Relaxed structures: SnSi4

In SnSi4, one Sn atom in 6 (site 2 of 2) was replaced by Al or Er. All runs used one cell of 30 atoms, in which the atoms and the lattice relaxed.

SnSi4 (Cm), relaxed in PBEsol (VASP):
{"group": "Cm", "cell": {"a": 6.92, "b": 3.998, "c": 16.522, "beta": 97.98}, "sites": [["Si", "2a", 0.0523, 0.5, 0.6562], ["Si", "2a", 0.0979, 0, 0.2941], ["Si", "2a", 0.1455, 0, 0.4369], ["Si", "2a", 0.2022, 0.5, 0.106], ["Si", "2a", 0.2499, 0.5, 0.2499], ["Si", "2a", 0.3542, 0, 0.0621], ["Si", "2a", 0.4003, 0.5, 0.7], ["Si", "2a", 0.4475, 0.5, 0.8429], ["Sn", "2a", 0.3011, 0, 0.9039], ["Sn", "2a", 0.4992, 0, 0.4979]]}

Al substituting for Sn (site 2 of 2) in SnSi4 (Cm), 1 in 6, spin-polarized, relaxed in PBEsol (VASP):
30
Lattice="-5.9421 -3.4306 -0.0006 5.9471 -3.4394 0.0003 1.9819 1.1443 16.4026" pbc="T T T"
Si 0.001 -4.582 1.032
Si 3.965 -4.583 1.023
Si 1.982 -1.148 1.023
Si -3.962 -2.291 1.754
Si -0.002 -2.289 1.754
Si 3.958 -2.297 1.758
Si -3.964 -2.29 4.11
Si -0.002 -2.291 4.11
Si 3.96 -2.296 4.114
Si -1.981 -3.437 4.851
Si 1.976 -3.441 4.85
Si 5.943 -3.44 4.851
Si -1.862 -3.49 7.185
Si 1.885 -3.494 7.186
Si 5.957 -3.31 7.185
Sn -1.98 -1.143 8.139
Sn 1.983 -1.146 8.139
Al 0.002 -4.581 8.233
Si 0.005 -4.579 10.691
Si -1.978 -1.142 10.737
Si 1.985 -1.145 10.737
Si 1.976 -5.719 11.455
Si 0.003 -2.302 11.455
Si 3.975 -2.287 11.456
Si -3.954 -2.285 13.794
Si 0.008 -2.285 13.794
Si 3.964 -2.293 13.795
Sn -1.974 -3.433 14.839
Sn 1.984 -3.437 14.846
Sn 5.95 -3.435 14.839
